Relaxed structures: VSnSe4

Sheets with different numbers of (100) layers were taken from layered VSnSe4, stacked as in the bulk. Indices refer to the conventional cell of the ordered crystal (C2/m). On the hexagonal axes of the simpler crystal in which V and Sn aren't told apart, (100) is of the type {0001}. Each sheet stands free in vacuum, and its atoms and in-plane lattice relaxed.

A sheet of VSnSe4 (C2/m), 2 layers, spin-polarized, relaxed in PBE+D3(BJ) (VASP):
12
Lattice="3.5127 0 0 0 6.61 0 0 0 21.6982" pbc="T T F"
Se 0 1.872 6.356
Se 1.756 5.65 6.464
Sn 1.756 3.319 7.815
V 0 6.603 8.08
Se 1.756 1.076 9.469
Se 0 4.613 9.485
Se 0 2.409 12.229
Se 1.756 5.481 12.213
V 1.756 3.492 13.618
Sn 0 0.166 13.883
Se 0 4.445 15.234
Se 1.756 1.612 15.342
